Relaxed structures from a DFT study of Cd on La's site in La2O3 (P-3m1)

They can include metastable forms and reference structures, such as a clean host or a free molecule. Learned potentials proposed many of the starting structures, and made any amorphous part.

A periodic cell (CdLa23O36, charge +3), relaxed in HSE06:
60
Lattice="7.8705 0 -6.1266 -3.9353 6.8161 -6.1266 3.9353 6.8161 6.1266" pbc="T T T"
O 3.807 9.015 -8.597
O 1.884 5.854 -8.446
O 5.846 5.696 -8.338
La 3.86 4.572 -7.68
La 5.882 7.888 -7.57
La 1.937 7.928 -7.402
O 5.531 3.632 -6.168
O 3.932 6.943 -6.168
O 7.678 6.839 -6.112
O 0.134 6.882 -6.092
O 2.029 10.114 -6.145
O 5.717 10.226 -6.147
O 2.059 3.511 -6.007
O 7.107 0.846 -5.39
La 3.839 2.428 -4.697
La 5.823 12.412 -4.669
La -2.029 5.582 -4.598
La 5.838 5.673 -4.625
La 7.816 9.047 -4.579
La 1.901 5.647 -4.46
La 0.094 9.052 -4.52
La 3.924 9.089 -4.508
Cd 8.472 2.54 -4.343
O 7.864 4.461 -4.073
O -1.949 7.912 -3.986
O 7.796 11.326 -3.999
O -0.055 4.55 -3.891
O 5.85 7.933 -3.892
O 3.872 11.36 -3.906
O 3.9 4.627 -3.831
O 1.979 7.912 -3.815
O -0.034 2.278 -2.154
O 4.025 2.252 -2.246
O 9.789 5.665 -2.187
O 7.824 9.072 -2.17
O 5.963 5.656 -2.128
O -0.027 9.06 -2.135
O 1.918 12.567 -2.123
O 3.932 9.122 -2.035
O 1.922 5.583 -1.944
La 1.973 1.196 -1.556
La 7.872 4.492 -1.51
La 4.026 4.562 -1.498
La 5.882 7.947 -1.501
La 9.796 7.984 -1.459
La -0.013 11.308 -1.543
La 3.9 11.423 -1.514
La -0.139 4.523 -1.432
La 1.964 7.936 -1.425
O 0.003 13.523 -0.07
O 1.932 10.304 0.014
O 3.951 6.761 0.053
O 1.781 3.196 0.215
O 7.945 6.888 0.155
La 2.036 5.74 1.524
La 5.904 5.757 1.549
La 3.901 9.118 1.541
O 1.941 7.947 2.12
O 3.941 4.518 2.158
O 5.882 8.021 2.168

A periodic cell (CdLa23O36, charge +2, net moment 1 μB), relaxed in HSE06:
60
Lattice="7.8705 0 -6.1266 -3.9353 6.8161 -6.1266 3.9353 6.8161 6.1266" pbc="T T T"
O 3.903 9.474 -8.496
O 5.915 5.685 -8.283
O 1.967 5.685 -8.198
La 5.835 7.925 -7.724
La 3.921 4.542 -7.631
La 1.853 7.967 -7.559
O 0.021 6.939 -6.196
O 4.007 7.048 -6.223
O 5.813 10.24 -6.201
O 6.122 3.379 -6.07
O 7.87 6.507 -5.912
Cd 7.706 1.878 -5.03
La 4.019 2.287 -4.605
La -1.993 5.667 -4.6
La 1.94 5.713 -4.596
La 5.897 5.758 -4.635
La -0.125 9.092 -4.598
La 3.925 9.111 -4.593
La 7.907 9.103 -4.614
La 5.931 12.563 -4.483
O 3.956 4.614 -4.065
O -0.002 4.575 -4.026
O -2.141 7.96 -4.003
O 1.924 8 -3.979
O 5.914 7.996 -3.963
O 3.932 11.408 -3.97
O 7.863 11.366 -3.924
O 5.944 1.14 -3.817
O 7.925 3.517 -3.349
O 6.035 5.711 -2.259
O 9.713 5.659 -2.297
O 0.04 2.27 -2.228
O 3.939 2.323 -2.206
O 1.986 5.73 -2.218
O 7.908 9.122 -2.192
O -0.07 8.992 -2.121
O 3.924 9.088 -2.142
O 1.936 12.515 -2.123
La 3.972 4.581 -1.553
La 9.877 7.935 -1.6
La 1.97 7.978 -1.566
La 1.992 1.171 -1.539
La 0.043 4.506 -1.479
La 5.948 8.018 -1.534
La -0.076 11.345 -1.493
La 3.901 11.364 -1.495
La 7.879 4.791 -1.108
O 5.954 3.437 -0.064
O 2.107 3.58 -0.078
O 11.659 6.752 -0.104
O 5.926 10.183 -0.055
O 7.951 6.902 -0.005
O 1.897 10.254 -0.021
O 3.929 6.702 0.083
La 2.078 5.703 1.423
La 3.988 9.108 1.493
La 5.841 5.7 1.625
O 2.002 7.975 2.095
O 5.955 7.966 2.162
O 3.942 4.5 2.25

A periodic cell (CdLa23O36, charge +1), relaxed in HSE06:
60
Lattice="7.8705 0 -6.1266 -3.9353 6.8161 -6.1266 3.9353 6.8161 6.1266" pbc="T T T"
O 1.898 5.834 -8.446
O 5.886 5.671 -8.276
O 3.849 9.016 -8.276
La 3.872 4.572 -7.674
La 5.86 7.906 -7.624
La 1.969 7.939 -7.386
O 5.537 3.53 -6.17
O 0.047 6.817 -6.106
O 3.863 6.793 -6.119
O 7.821 6.83 -6.095
O 1.923 10.18 -6.118
O 2.014 3.484 -6.041
O 5.787 10.265 -6.045
O 7.056 0.793 -5.375
La 3.819 2.388 -4.719
La 5.813 12.357 -4.681
La 5.862 5.627 -4.615
La -1.968 5.66 -4.554
La 7.814 9.052 -4.594
Cd 8.256 2.441 -4.453
La 1.937 5.671 -4.503
La -0.012 9.107 -4.543
La 3.901 9.092 -4.538
O 7.885 4.515 -4.04
O 7.835 11.34 -3.993
O -0.028 4.549 -3.87
O 3.891 4.581 -3.858
O -1.917 7.914 -3.925
O 5.838 7.914 -3.946
O 1.948 7.954 -3.888
O 3.853 11.351 -3.912
O 4.093 2.181 -2.334
O 7.786 9.068 -2.185
O -0.034 2.288 -2.106
O 1.931 5.678 -2.065
O 5.94 5.66 -2.142
O 9.782 5.685 -2.119
O -0.045 9.104 -2.094
O 3.931 9.112 -2.111
O 1.93 12.565 -2.116
La 7.841 4.454 -1.561
La 2.024 1.235 -1.532
La 3.945 4.502 -1.482
La 5.849 7.922 -1.527
La 1.944 7.959 -1.456
La 9.773 8.015 -1.464
La -0.01 11.348 -1.522
La 3.898 11.423 -1.497
La -0.026 4.537 -1.428
O 2.158 3.337 -0.078
O 0.028 13.535 -0.061
O 3.947 6.804 0.038
O 1.989 10.27 0.001
O 7.907 6.92 0.189
La 1.97 5.721 1.559
La 5.876 5.751 1.551
La 3.882 9.12 1.559
O 3.923 4.568 2.225
O 1.934 7.97 2.169
O 5.849 8.024 2.188

A periodic cell (CdLa23O36, net moment 1 μB), relaxed in HSE06:
60
Lattice="7.8705 0 -6.1266 -3.9353 6.8161 -6.1266 3.9353 6.8161 6.1266" pbc="T T T"
O 1.911 5.82 -8.374
O 5.918 5.74 -8.331
O 3.84 9.043 -8.131
La 3.918 4.571 -7.65
La 5.857 7.951 -7.628
La 1.977 7.93 -7.359
O 5.68 3.707 -6.28
O 1.997 3.466 -6.105
O -0.011 6.841 -6.097
O 3.911 6.769 -6.099
O 7.872 6.812 -6.092
O 5.869 10.279 -6.076
O 6.2 1.11 -4.93
La 3.981 2.298 -4.695
La 5.9 5.638 -4.632
La -1.953 5.698 -4.57
La -0.06 9.113 -4.571
La 7.878 9.064 -4.573
La 5.868 12.415 -4.632
La 1.971 5.64 -4.533
La 3.936 9.096 -4.549
Cd 7.919 2.297 -4.33
O 7.908 4.465 -4.027
O -2.03 7.984 -3.964
O 1.956 7.954 -3.961
O 5.89 7.954 -3.961
O 7.868 11.352 -3.961
O -0.013 4.532 -3.906
O 3.917 4.506 -3.922
O 3.887 11.351 -3.904
O 4.14 2.158 -2.325
O 5.922 5.665 -2.22
O 0.004 2.272 -2.104
O 1.956 5.685 -2.131
O 9.804 5.708 -2.124
O -0.033 9.071 -2.13
O 3.928 9.095 -2.139
O 7.866 9.054 -2.137
O 1.936 12.545 -2.113
La 2.057 1.228 -1.533
La 3.959 4.494 -1.512
La 7.839 4.542 -1.521
La 1.963 7.942 -1.496
La 5.896 7.911 -1.514
La -0.018 11.321 -1.517
La 3.909 11.389 -1.496
La -0.037 4.545 -1.448
La 9.85 7.994 -1.4
O 2.266 3.363 -0.174
O 0.027 13.468 -0.083
O 5.824 3.429 0.031
O 7.693 6.722 0.014
O 3.966 6.811 0.032
O 1.985 10.232 -0.009
La 5.878 5.719 1.534
La 3.934 9.092 1.546
La 1.964 5.696 1.556
O 3.908 4.553 2.237
O 1.983 7.956 2.177
O 5.932 8.021 2.179

A periodic cell (CdLa23O36, charge -1), relaxed in HSE06:
60
Lattice="7.8705 0 -6.1266 -3.9353 6.8161 -6.1266 3.9353 6.8161 6.1266" pbc="T T T"
O 1.947 5.697 -8.32
O 5.937 5.727 -8.314
O 3.937 9.087 -7.959
La 3.963 4.533 -7.634
La 1.954 7.931 -7.63
La 5.929 7.949 -7.63
O 5.734 3.506 -6.278
O 3.924 6.699 -6.084
O -0.027 6.814 -6.104
O 6.011 10.271 -6.083
La 3.937 9.088 -4.666
La 3.966 2.249 -4.603
La 5.887 5.63 -4.619
La -1.962 5.716 -4.603
La 1.964 5.674 -4.612
La -0.033 9.127 -4.619
La 7.88 9.086 -4.612
La 5.957 12.505 -4.62
Cd 7.872 2.271 -4.28
O 5.994 1.176 -3.985
O 7.862 4.444 -3.984
O 5.889 7.937 -4.011
O -2.047 8.008 -3.985
O 1.964 7.972 -4.011
O 3.957 11.354 -4.011
O -0.012 4.533 -3.945
O 3.918 4.511 -3.939
O 7.91 11.36 -3.938
O 3.961 2.221 -2.188
O 1.95 5.713 -2.202
O 5.929 5.69 -2.193
O 9.783 5.684 -2.187
O -0.003 9.061 -2.193
O 3.937 9.088 -2.233
O 7.854 9.056 -2.202
O 2.006 12.496 -2.201
O 0.001 2.272 -2.15
La 1.949 1.142 -1.477
La 0.008 4.523 -1.477
La 3.914 4.526 -1.509
La 7.861 4.566 -1.502
La 1.979 7.96 -1.546
La 5.893 7.957 -1.546
La 9.854 7.968 -1.477
La 3.938 11.347 -1.547
La -0.003 11.387 -1.507
O 2.138 3.505 -0.152
O 0.002 13.435 -0.151
O 5.809 3.479 0.041
O 0.018 6.79 0.024
O 7.884 6.842 0.022
O 3.947 6.851 -0.032
O 1.995 10.195 -0.03
O 5.868 10.215 -0.03
La 1.934 5.665 1.524
La 5.902 5.687 1.515
La 3.937 9.087 1.516
O 3.917 4.575 2.189
O 1.984 7.944 2.182
O 5.903 7.967 2.182

A periodic cell (CdLa23O36, charge -2, net moment 1 μB), relaxed in HSE06:
60
Lattice="7.8705 0 -6.1266 -3.9353 6.8161 -6.1266 3.9353 6.8161 6.1266" pbc="T T T"
O 1.935 5.673 -8.33
O 5.95 5.703 -8.267
La 3.941 4.523 -7.623
La 1.934 7.912 -7.646
La 5.959 7.943 -7.646
O 3.937 9.087 -7.527
O 5.568 3.486 -6.216
O -0.044 6.795 -6.133
O 3.889 6.558 -6.045
O 6.152 10.309 -6.045
Cd 7.873 2.273 -4.752
La 3.936 9.087 -4.765
La 3.983 2.238 -4.582
La 5.858 5.603 -4.625
La -1.962 5.737 -4.581
La 1.967 5.676 -4.632
La 7.878 9.088 -4.631
La -0.041 9.165 -4.625
La 5.995 12.494 -4.625
O 5.872 7.931 -4.071
O 1.967 7.99 -4.072
O 3.972 11.342 -4.074
O 5.971 1.152 -3.898
O -0.01 4.532 -3.942
O 3.9 4.491 -3.905
O 7.851 4.476 -3.895
O -2.011 8.002 -3.898
O 7.935 11.353 -3.903
O 3.936 9.088 -2.278
O 0.001 2.272 -2.194
O 1.933 5.731 -2.23
O 5.913 5.715 -2.204
O 7.845 9.031 -2.229
O 0.026 9.063 -2.204
O 2.032 12.502 -2.23
O 3.931 2.221 -2.141
O 9.797 5.709 -2.14
La 1.997 7.967 -1.564
La 5.877 7.968 -1.563
La 3.937 11.328 -1.566
La 1.935 1.111 -1.483
La 0.039 4.527 -1.482
La 3.917 4.551 -1.496
La 7.851 4.594 -1.518
La 9.835 7.993 -1.483
La 0.017 11.373 -1.496
O 2.202 3.661 -0.093
O 3.953 6.887 -0.058
O 2.024 10.174 -0.057
O 5.833 10.204 -0.058
O 0.102 13.299 -0.09
O 0.042 6.786 -0.007
O 7.877 6.867 -0.009
O 5.705 3.579 0.078
La 1.915 5.655 1.546
La 5.902 5.683 1.495
La 3.936 9.088 1.502
O 3.909 4.602 2.222
O 1.985 7.947 2.185
O 5.899 7.967 2.183

A periodic cell (CdLa23O36, charge -3), relaxed in HSE06:
60
Lattice="7.8705 0 -6.1266 -3.9353 6.8161 -6.1266 3.9353 6.8161 6.1266" pbc="T T T"
O 1.941 5.643 -8.326
O 5.956 5.656 -8.212
La 1.917 7.899 -7.669
La 5.979 7.93 -7.67
La 3.921 4.518 -7.619
O 3.939 9.087 -7.564
O 5.413 3.478 -6.175
O -0.01 6.751 -6.165
O 3.861 6.576 -6.043
O 6.152 10.277 -6.046
Cd 7.871 2.271 -4.973
La 3.935 9.089 -4.797
La 3.944 2.239 -4.566
La 5.838 5.601 -4.621
La -1.944 5.701 -4.566
La 1.953 5.693 -4.636
La 7.866 9.067 -4.634
La -0.03 9.186 -4.622
La 6.008 12.475 -4.622
O 5.859 7.923 -4.082
O 1.966 8.002 -4.083
O 3.984 11.338 -4.084
O 5.793 1.052 -3.867
O 0.014 4.521 -3.932
O 3.877 4.503 -3.89
O 7.855 4.681 -3.864
O -1.833 7.896 -3.868
O 7.938 11.325 -3.89
O 3.935 9.089 -2.295
O 0 2.273 -2.221
O 5.884 5.725 -2.197
O 1.931 5.753 -2.24
O 7.829 9.019 -2.236
O 0.049 9.085 -2.2
O 2.052 12.493 -2.238
O 3.89 2.236 -2.085
O 9.831 5.734 -2.088
La 1.994 7.974 -1.569
La 5.87 7.964 -1.57
La 3.948 11.326 -1.569
La 1.918 1.08 -1.472
La 0.077 4.532 -1.469
La 3.919 4.57 -1.489
La 7.85 4.616 -1.541
La 9.816 8.019 -1.471
La 0.033 11.365 -1.492
O 2.272 3.799 -0.052
O 3.954 6.918 -0.057
O 2.05 10.158 -0.057
O 5.807 10.188 -0.055
O 0.062 6.841 -0.039
O 7.82 6.859 -0.039
O 0.187 13.169 -0.046
O 5.734 3.594 0.079
La 5.923 5.683 1.493
La 3.936 9.086 1.503
La 1.935 5.69 1.556
O 3.929 4.617 2.235
O 5.88 7.949 2.192
O 1.979 7.973 2.194

A periodic cell (CdLa23O36, net moment 1 μB), relaxed in HSE06:
60
Lattice="7.8705 0 -6.1266 -3.9353 6.8161 -6.1266 3.9353 6.8161 6.1266" pbc="T T T"
O 1.916 5.688 -8.324
O 5.955 5.7 -8.312
O 3.948 9.114 -7.982
La 3.943 4.548 -7.642
La 1.993 7.92 -7.639
La 5.898 7.913 -7.627
O 5.72 3.489 -6.294
O 3.921 6.722 -6.136
O -0.007 6.824 -6.118
O 6.003 10.291 -6.083
La -0.042 9.097 -4.653
La 4.007 2.258 -4.641
La 5.904 5.643 -4.62
La -1.913 5.664 -4.57
La 1.977 5.66 -4.61
La 3.901 9.082 -4.646
La 7.855 9.097 -4.627
La 5.878 12.456 -4.588
Cd 7.89 2.326 -4.239
O 6.059 1.137 -4.069
O 3.938 4.517 -3.962
O 7.896 4.486 -3.978
O 5.868 7.944 -4.018
O -2.081 7.961 -4.032
O 1.951 7.952 -3.999
O 3.902 11.351 -3.966
O 7.898 11.388 -3.955
O 0.011 4.507 -3.935
O 4.026 2.226 -2.235
O 1.962 5.694 -2.195
O 5.94 5.702 -2.197
O -0.034 9.045 -2.202
O 3.909 9.083 -2.211
O 7.827 9.076 -2.218
O 0.016 2.245 -2.138
O 9.853 5.715 -2.134
O 1.925 12.523 -2.136
La 2.04 1.2 -1.523
La 0.031 4.504 -1.457
La 3.947 4.53 -1.522
La 7.878 4.601 -1.49
La 1.964 7.931 -1.539
La 5.873 7.968 -1.545
La 9.796 8.03 -1.513
La -0.014 11.265 -1.537
La 3.903 11.347 -1.513
O 2.184 3.473 -0.173
O 0.02 13.513 -0.091
O 0.017 6.799 0.012
O 3.942 6.829 0.015
O 7.872 6.824 0.008
O 1.957 10.205 -0.041
O 5.859 10.216 -0.038
O 5.804 3.472 0.053
La 1.965 5.687 1.537
La 5.868 5.686 1.531
La 3.956 9.064 1.525
O 3.908 4.533 2.21
O 1.966 7.966 2.182
O 5.94 7.975 2.175

A periodic cell (CdLa23O36, charge +3), relaxed in DD-RSH-CAM:
60
Lattice="7.8705 0 -6.1266 -3.9353 6.8161 -6.1266 3.9353 6.8161 6.1266" pbc="T T T"
O 3.847 9.033 -8.575
O 1.881 5.846 -8.453
O 5.842 5.694 -8.348
La 3.857 4.572 -7.691
La 5.882 7.877 -7.572
La 1.929 7.926 -7.414
O 5.508 3.628 -6.184
O 3.931 6.94 -6.169
O 7.67 6.824 -6.124
O 0.155 6.893 -6.094
O 2.012 10.102 -6.145
O 5.705 10.251 -6.142
O 2.055 3.505 -5.997
O 7.122 0.824 -5.38
La 3.825 2.42 -4.703
La 5.817 12.404 -4.675
La -2.039 5.577 -4.601
La 5.831 5.67 -4.63
La 7.82 9.042 -4.572
La 1.897 5.649 -4.462
La 0.105 9.056 -4.516
La 3.921 9.092 -4.515
Cd 8.507 2.556 -4.321
O 7.871 4.459 -4.092
O -1.944 7.91 -3.987
O 7.795 11.318 -4.008
O -0.062 4.556 -3.887
O 5.85 7.934 -3.904
O 3.863 11.359 -3.901
O 3.894 4.625 -3.84
O 1.985 7.911 -3.809
O 4.01 2.249 -2.251
O 9.791 5.669 -2.184
O 7.82 9.069 -2.178
O -0.038 2.282 -2.14
O 5.965 5.656 -2.135
O -0.03 9.068 -2.123
O 1.927 12.565 -2.115
O 1.916 5.589 -1.958
O 3.935 9.115 -2.045
La 1.963 1.191 -1.559
La 7.88 4.489 -1.517
La 4.024 4.563 -1.514
La 5.886 7.944 -1.52
La -0.012 11.318 -1.539
La 3.907 11.415 -1.513
La -0.144 4.532 -1.438
La 1.967 7.934 -1.43
La 9.794 7.995 -1.45
O -0.009 13.522 -0.064
O 3.94 6.748 0.048
O 1.955 10.303 0.02
O 1.82 3.195 0.241
O 7.943 6.9 0.16
La 2.048 5.752 1.533
La 5.901 5.76 1.557
La 3.89 9.126 1.554
O 1.938 7.956 2.128
O 3.944 4.523 2.179
O 5.865 8.016 2.176

A periodic cell (CdLa23O36, charge +2, net moment 1 μB), relaxed in DD-RSH-CAM:
60
Lattice="7.8705 0 -6.1266 -3.9353 6.8161 -6.1266 3.9353 6.8161 6.1266" pbc="T T T"
O 3.899 9.462 -8.481
O 5.913 5.685 -8.278
O 1.967 5.679 -8.196
La 5.834 7.924 -7.734
La 3.917 4.538 -7.636
La 1.848 7.961 -7.562
O 0.027 6.947 -6.201
O 4.02 7.056 -6.216
O 5.814 10.261 -6.197
O 6.125 3.36 -6.074
O 7.869 6.481 -5.9
Cd 7.69 1.858 -5.013
La 4.02 2.287 -4.603
La -1.993 5.665 -4.591
La 1.935 5.713 -4.583
La 5.883 5.775 -4.642
La -0.13 9.097 -4.595
La 3.923 9.118 -4.598
La 7.913 9.109 -4.607
La 5.93 12.552 -4.479
O 3.949 4.613 -4.069
O -0.004 4.578 -4.02
O -2.144 7.958 -4.002
O 1.924 8.003 -3.981
O 5.915 8.008 -3.967
O 3.93 11.41 -3.965
O 7.867 11.366 -3.916
O 5.932 1.127 -3.817
O 7.914 3.484 -3.326
O 6.037 5.714 -2.274
O 9.715 5.662 -2.307
O 0.047 2.271 -2.225
O 3.942 2.322 -2.211
O 1.986 5.735 -2.216
O 3.921 9.087 -2.151
O 7.908 9.122 -2.194
O -0.072 8.991 -2.121
O 1.937 12.519 -2.122
La 3.974 4.579 -1.562
La 9.88 7.936 -1.606
La 1.971 7.984 -1.58
La 1.997 1.171 -1.548
La 0.042 4.506 -1.471
La 5.949 8.021 -1.545
La -0.078 11.348 -1.498
La 3.899 11.361 -1.502
La 7.883 4.798 -1.117
O 5.964 3.445 -0.067
O 2.128 3.59 -0.078
O 11.647 6.753 -0.096
O 5.918 10.175 -0.059
O 7.946 6.891 -0.012
O 1.895 10.262 -0.021
O 3.932 6.698 0.087
La 2.09 5.715 1.415
La 3.996 9.113 1.504
La 5.843 5.701 1.632
O 2.008 7.986 2.093
O 5.958 7.967 2.165
O 3.947 4.5 2.253

A periodic cell (CdLa23O36, charge +1), relaxed in DD-RSH-CAM:
60
Lattice="7.8705 0 -6.1266 -3.9353 6.8161 -6.1266 3.9353 6.8161 6.1266" pbc="T T T"
O 1.89 5.827 -8.451
O 5.884 5.675 -8.276
O 3.847 9.014 -8.29
La 3.876 4.573 -7.68
La 5.855 7.908 -7.635
La 1.969 7.932 -7.388
O 5.524 3.536 -6.163
O 0.056 6.819 -6.11
O 3.857 6.793 -6.121
O 7.815 6.83 -6.098
O 1.924 10.164 -6.12
O 2.019 3.492 -6.034
O 5.78 10.274 -6.038
O 7.073 0.779 -5.389
La 3.806 2.398 -4.72
La 5.811 12.352 -4.682
La 5.867 5.621 -4.602
La 7.81 9.05 -4.59
La -1.962 5.658 -4.543
La 1.937 5.683 -4.496
La -0.013 9.105 -4.535
La 3.902 9.085 -4.534
Cd 8.259 2.434 -4.45
O 7.891 4.509 -4.043
O 7.84 11.341 -3.995
O -0.025 4.55 -3.865
O -1.919 7.913 -3.926
O 5.84 7.91 -3.946
O 1.949 7.961 -3.876
O 3.846 11.351 -3.918
O 3.892 4.592 -3.849
O 4.088 2.184 -2.334
O 7.782 9.066 -2.189
O -0.039 2.293 -2.101
O 1.927 5.675 -2.062
O 5.948 5.655 -2.141
O 9.785 5.687 -2.121
O -0.044 9.102 -2.086
O 3.936 9.115 -2.113
O 1.93 12.564 -2.121
La 7.845 4.446 -1.576
La 2.024 1.235 -1.536
La 3.948 4.504 -1.48
La 5.847 7.914 -1.537
La 1.951 7.958 -1.457
La 9.767 8.017 -1.468
La -0.007 11.347 -1.528
La 3.89 11.426 -1.508
La -0.029 4.545 -1.439
O 2.171 3.323 -0.081
O 0.036 13.532 -0.056
O 3.95 6.805 0.034
O 1.996 10.271 0
O 7.916 6.935 0.2
La 1.971 5.721 1.558
La 5.869 5.761 1.56
La 3.876 9.124 1.566
O 3.923 4.57 2.227
O 1.931 7.969 2.168
O 5.84 8.027 2.192

A periodic cell (CdLa23O36, net moment 1 μB), relaxed in DD-RSH-CAM:
60
Lattice="7.8705 0 -6.1266 -3.9353 6.8161 -6.1266 3.9353 6.8161 6.1266" pbc="T T T"
O 1.895 5.824 -8.377
O 5.927 5.742 -8.335
O 3.834 9.044 -8.122
La 3.913 4.577 -7.652
La 5.843 7.947 -7.634
La 1.971 7.933 -7.351
O 5.676 3.719 -6.289
O 1.974 3.493 -6.124
O -0.01 6.845 -6.087
O 3.91 6.763 -6.112
O 7.886 6.796 -6.082
O 5.88 10.285 -6.083
O 6.128 1.114 -4.91
La 3.994 2.294 -4.686
La 5.914 5.631 -4.63
La -1.929 5.698 -4.561
La -0.072 9.102 -4.578
La 7.879 9.076 -4.567
La 5.85 12.436 -4.618
La 1.985 5.632 -4.529
La 3.933 9.096 -4.545
Cd 7.851 2.27 -4.283
O 7.918 4.453 -4.01
O -2.059 7.988 -3.957
O 1.959 7.952 -3.972
O 5.894 7.959 -3.968
O 7.864 11.379 -3.976
O -0.005 4.53 -3.905
O 3.928 4.51 -3.925
O 3.892 11.357 -3.903
O 4.148 2.16 -2.331
O 5.933 5.67 -2.233
O 3.924 9.089 -2.152
O -0.002 2.28 -2.099
O 1.961 5.684 -2.138
O 9.818 5.725 -2.094
O -0.037 9.048 -2.139
O 7.869 9.062 -2.14
O 1.925 12.535 -2.098
La 2.073 1.239 -1.548
La 3.966 4.489 -1.518
La 7.842 4.55 -1.516
La -0.032 4.555 -1.457
La 1.967 7.935 -1.507
La 5.899 7.906 -1.522
La -0.02 11.284 -1.52
La 3.905 11.377 -1.5
La 9.846 8.014 -1.394
O 2.311 3.353 -0.192
O 0.168 13.498 -0.15
O 5.828 3.434 0.033
O 7.651 6.707 0.005
O 3.967 6.811 0.04
O 1.977 10.208 -0.009
La 5.868 5.714 1.543
La 1.955 5.704 1.577
La 3.932 9.088 1.558
O 3.892 4.538 2.247
O 1.979 7.96 2.189
O 5.927 8.017 2.179

A periodic cell (CdLa23O36, charge -1), relaxed in DD-RSH-CAM:
60
Lattice="7.8705 0 -6.1266 -3.9353 6.8161 -6.1266 3.9353 6.8161 6.1266" pbc="T T T"
O 1.948 5.697 -8.322
O 5.936 5.727 -8.316
O 3.937 9.087 -7.962
La 3.963 4.532 -7.637
La 1.953 7.93 -7.634
La 5.931 7.95 -7.634
O 5.731 3.507 -6.279
O 3.925 6.699 -6.084
O -0.027 6.814 -6.104
O 6.011 10.272 -6.083
La 3.937 9.088 -4.664
La 3.967 2.248 -4.6
La 5.887 5.628 -4.615
La -1.962 5.718 -4.599
La 1.966 5.674 -4.608
La -0.034 9.128 -4.615
La 7.88 9.088 -4.609
La 5.957 12.505 -4.615
Cd 7.872 2.271 -4.272
O 5.994 1.176 -3.981
O 7.862 4.444 -3.98
O 5.889 7.937 -4.01
O -2.046 8.008 -3.981
O 1.964 7.973 -4.01
O 3.957 11.353 -4.01
O -0.012 4.534 -3.943
O 3.919 4.51 -3.937
O 7.911 11.361 -3.935
O 3.961 2.221 -2.191
O 0.001 2.272 -2.152
O 1.949 5.713 -2.204
O 5.929 5.69 -2.195
O 9.783 5.684 -2.189
O -0.003 9.062 -2.195
O 3.937 9.088 -2.237
O 7.853 9.055 -2.205
O 2.007 12.496 -2.203
La 3.94 11.346 -1.553
La 1.949 1.141 -1.481
La 0.007 4.524 -1.48
La 3.913 4.526 -1.512
La 7.86 4.567 -1.507
La 1.98 7.961 -1.55
La 5.891 7.957 -1.549
La 9.853 7.967 -1.482
La -0.003 11.388 -1.51
O 2.14 3.506 -0.153
O 0.002 13.432 -0.152
O 5.808 3.48 0.041
O 0.018 6.79 0.024
O 7.885 6.841 0.022
O 3.947 6.851 -0.031
O 1.997 10.196 -0.029
O 5.868 10.215 -0.03
La 1.931 5.664 1.528
La 5.902 5.686 1.518
La 3.937 9.087 1.519
O 3.916 4.576 2.191
O 1.983 7.944 2.184
O 5.903 7.967 2.184

A periodic cell (CdLa23O36, charge -2, net moment 1 μB), relaxed in DD-RSH-CAM:
60
Lattice="7.8705 0 -6.1266 -3.9353 6.8161 -6.1266 3.9353 6.8161 6.1266" pbc="T T T"
O 1.931 5.674 -8.329
O 5.952 5.705 -8.27
La 1.932 7.909 -7.651
La 3.941 4.52 -7.628
La 5.96 7.942 -7.648
O 3.936 9.088 -7.523
O 5.546 3.498 -6.214
O -0.053 6.807 -6.129
O 3.883 6.546 -6.048
O 6.166 10.312 -6.049
La 3.939 9.086 -4.763
Cd 7.872 2.273 -4.71
La 3.987 2.241 -4.576
La 5.849 5.601 -4.614
La -1.963 5.738 -4.577
La 1.969 5.677 -4.622
La 7.871 9.09 -4.62
La -0.041 9.173 -4.614
La 6 12.489 -4.615
O 5.868 7.93 -4.075
O 1.971 7.995 -4.077
O 3.973 11.338 -4.076
O 5.971 1.15 -3.89
O -0.012 4.534 -3.948
O 3.896 4.491 -3.9
O 7.851 4.478 -3.888
O -2.012 8.002 -3.889
O 7.938 11.352 -3.9
O 3.937 9.089 -2.282
O 0 2.271 -2.196
O 1.927 5.735 -2.233
O 5.918 5.716 -2.201
O 7.846 9.026 -2.231
O 0.026 9.057 -2.203
O 2.037 12.504 -2.232
O 3.933 2.219 -2.143
O 9.794 5.71 -2.144
La 1.999 7.966 -1.581
La 5.877 7.969 -1.581
La 3.936 11.328 -1.578
La 1.936 1.11 -1.501
La 0.041 4.529 -1.503
La 3.913 4.553 -1.501
La 7.854 4.597 -1.522
La 9.831 7.991 -1.5
La 0.019 11.375 -1.504
O 2.222 3.674 -0.091
O 3.962 6.897 -0.062
O 2.025 10.161 -0.061
O 5.823 10.205 -0.061
O 0.104 13.274 -0.087
O 0.039 6.772 -0.003
O 7.889 6.87 -0.003
O 5.697 3.588 0.076
La 5.901 5.679 1.506
La 3.936 9.088 1.515
La 1.918 5.651 1.551
O 3.911 4.603 2.224
O 1.981 7.944 2.18
O 5.904 7.966 2.179
